Relaxed structures: Zr2CoSi2

Films of Zr2CoSi2 were cut with (001) or (010) faces. Each has the bulk's composition, and bare surfaces. The in-plane lattice was held at the bulk's, and all atoms relaxed.

Zr2CoSi2 (C2/m), relaxed in r2SCAN+rVV10:
{"group": "C2/m", "cell": {"a": 9.898, "b": 3.862, "c": 9.42, "beta": 118.65}, "sites": [["Co", "4i", 0.2236, 0.5, 0.877], ["Si", "4i", 0.0108, 0.5, 0.376], ["Si", "4i", 0.144, 0.5, 0.0705], ["Zr", "4i", 0.0018, 0, 0.1748], ["Zr", "4i", 0.1884, 0, 0.6019]]}

The (001) surface of Zr2CoSi2 (C2/m), 8.2 Å film, relaxed in r2SCAN:
10
Lattice="5.3233 0.0033 0 -1.409 3.6044 0 0 0 19.5511" pbc="T T F"
Si 2.038 0.796 6.649
Zr 3.036 3.264 6.595
Zr 0.415 2.24 8.274
Co 3.032 1.185 8.842
Si 3.308 3.371 9.221
Si 1.437 0.562 10.33
Co 1.714 2.747 10.709
Zr 4.33 1.693 11.277
Si 2.708 3.136 12.902
Zr 1.71 0.668 12.957

The (001) surface of Zr2CoSi2 (C2/m), 8.2 Å film, relaxed in PBEsol:
10
Lattice="5.2858 -0.0001 0 -1.4013 3.5848 0 0 0 19.5511" pbc="T T F"
Zr 3.026 3.249 6.613
Si 2.017 0.789 6.665
Zr 0.404 2.224 8.283
Co 3.006 1.175 8.83
Si 3.284 3.35 9.225
Si 1.425 0.557 10.327
Co 1.703 2.732 10.721
Zr 4.305 1.683 11.268
Zr 1.683 0.658 12.938
Si 2.692 3.119 12.886

The (001) surface of Zr2CoSi2 (C2/m), 8.2 Å film, relaxed in r2SCAN+rVV10:
10
Lattice="5.3124 0.0036 0 -1.4059 3.5966 0 0 0 19.5511" pbc="T T F"
Si 2.031 0.794 6.649
Zr 3.036 3.26 6.595
Zr 0.415 2.235 8.277
Co 3.024 1.182 8.84
Si 3.302 3.364 9.22
Si 1.434 0.56 10.331
Co 1.712 2.742 10.711
Zr 4.321 1.689 11.274
Si 2.705 3.13 12.902
Zr 1.7 0.664 12.956

The (010) surface of Zr2CoSi2 (C2/m), 7.7 Å film, relaxed in r2SCAN:
40
Lattice="9.8824 0.0034 0 -4.4746 8.3109 0 0 0 18.774" pbc="T T F"
Si 1.052 0.762 6.25
Si 4.356 7.552 6.25
Si -1.63 3.139 6.414
Si 7.038 5.176 6.414
Zr 3.417 2.766 6.588
Zr 1.991 5.548 6.588
Zr 6.481 0.639 6.673
Co 0.669 2.965 6.69
Co 4.739 5.349 6.69
Zr -1.073 7.675 6.673
Co 2.165 1.177 8.261
Zr 9.095 1.439 8.331
Zr -3.687 6.875 8.331
Co 3.243 7.137 8.261
Si 4.501 1.169 8.436
Zr 6.174 3.443 8.423
Zr -0.767 4.872 8.423
Si 0.907 7.145 8.436
Si 1.607 3.5 8.569
Si 3.801 4.815 8.569
Si 1.097 0.658 10.205
Si 4.311 7.657 10.205
Si 8.085 2.991 10.338
Si -2.678 5.323 10.338
Zr 6.412 0.718 10.351
Zr 3.492 2.722 10.443
Zr 1.916 5.593 10.443
Zr -1.004 7.596 10.351
Co 0.539 2.98 10.513
Co 4.868 5.334 10.513
Co 2.035 1.192 12.084
Zr 6.106 3.521 12.101
Zr -0.698 4.793 12.101
Co 3.373 7.123 12.084
Zr -0.713 1.391 12.186
Zr 6.121 6.923 12.186
Si 4.334 1.018 12.36
Si 1.074 7.296 12.36
Si 1.652 3.395 12.524
Si 3.756 4.919 12.524

The (010) surface of Zr2CoSi2 (C2/m), 7.7 Å film, relaxed in PBEsol:
40
Lattice="9.8302 -0.0007 0 -4.4544 8.2497 0 0 0 18.774" pbc="T T F"
Si 1.07 0.742 6.278
Si 4.306 7.507 6.278
Si -1.631 3.1 6.428
Si 7.007 5.149 6.428
Zr 3.41 2.742 6.607
Zr 1.966 5.507 6.607
Zr 6.424 0.648 6.703
Co 0.666 2.948 6.685
Co 4.71 5.3 6.685
Zr -1.048 7.601 6.703
Co 2.153 1.176 8.285
Zr 9.05 1.415 8.326
Zr -3.674 6.834 8.326
Co 3.223 7.073 8.285
Zr 6.138 3.413 8.417
Zr -0.763 4.836 8.417
Si 4.472 1.163 8.464
Si 0.904 7.086 8.464
Si 1.599 3.481 8.57
Si 3.777 4.768 8.57
Si 1.089 0.643 10.204
Si 4.287 7.606 10.204
Si 8.046 2.961 10.31
Si -2.67 5.288 10.31
Zr 6.38 0.711 10.357
Zr 3.468 2.709 10.448
Zr 1.907 5.54 10.448
Zr -1.004 7.538 10.357
Co 0.535 2.949 10.489
Co 4.841 5.3 10.489
Co 2.022 1.176 12.089
Zr 6.094 3.476 12.071
Zr -0.719 4.773 12.071
Co 3.354 7.073 12.089
Zr -0.722 1.383 12.167
Zr 6.098 6.866 12.167
Si 4.319 1.024 12.346
Si 1.057 7.225 12.346
Si 1.618 3.382 12.496
Si 3.758 4.867 12.496

The (010) surface of Zr2CoSi2 (C2/m), 7.7 Å film, relaxed in r2SCAN+rVV10:
40
Lattice="9.8642 0.0033 0 -4.4665 8.2936 0 0 0 18.774" pbc="T T F"
Si 1.048 0.76 6.252
Si 4.349 7.537 6.252
Si -1.626 3.129 6.415
Si 7.024 5.168 6.415
Zr 3.418 2.763 6.587
Zr 1.98 5.534 6.587
Zr 6.467 0.643 6.674
Co 0.671 2.962 6.691
Co 4.727 5.334 6.691
Zr -1.069 7.654 6.674
Co 2.157 1.177 8.263
Zr 9.078 1.436 8.336
Zr -3.68 6.861 8.336
Co 3.241 7.12 8.263
Si 4.49 1.166 8.438
Zr 6.163 3.435 8.425
Zr -0.766 4.862 8.425
Si 0.907 7.131 8.438
Si 1.604 3.493 8.57
Si 3.793 4.804 8.57
Si 1.094 0.656 10.204
Si 4.303 7.641 10.204
Zr 6.4 0.717 10.349
Si 8.073 2.986 10.336
Si -2.675 5.311 10.336
Zr -1.002 7.58 10.349
Zr 3.485 2.716 10.438
Zr 1.913 5.581 10.438
Co 0.542 2.972 10.511
Co 4.856 5.325 10.511
Co 2.028 1.186 12.083
Zr 6.096 3.509 12.1
Zr -0.699 4.788 12.1
Co 3.37 7.111 12.083
Zr -0.719 1.385 12.187
Zr 6.117 6.912 12.187
Si 4.325 1.02 12.359
Si 1.073 7.277 12.359
Si 1.651 3.389 12.522
Si 3.747 4.908 12.522
